Relaxed structures: Ga2S2Se

In Ga2S2Se, every Ga atom was replaced by Al or In. Each began in the structure of Ga2S2Se, and the atoms and the lattice relaxed within its symmetry.

Ga2S2Se (I41md), relaxed in PBEsol:
{"group": "I4_1md", "cell": {"a": 6.851, "c": 10.405}, "sites": [["Ga", "8b", 0, 0.2294, 0.75], ["S", "8b", 0, 0.2512, 0.9694], ["Se", "4a", 0, 0, 0.361]]}

Al2S2Se (I41md), held on the lattice of Ga2S2Se, relaxed in r2SCAN:
{"group": "I4_1md", "cell": {"a": 6.903, "c": 10.477}, "sites": [["Al", "8b", 0, 0.2246, 0.7494], ["S", "8b", 0, 0.2563, 0.966], ["Se", "4a", 0, 0, 0.3691]]}

Al2S2Se (I41md), held on the lattice of Ga2S2Se, relaxed in PBEsol:
{"group": "I4_1md", "cell": {"a": 6.851, "c": 10.405}, "sites": [["Al", "8b", 0, 0.2255, 0.7495], ["S", "8b", 0, 0.2528, 0.968], ["Se", "4a", 0, 0, 0.365]]}
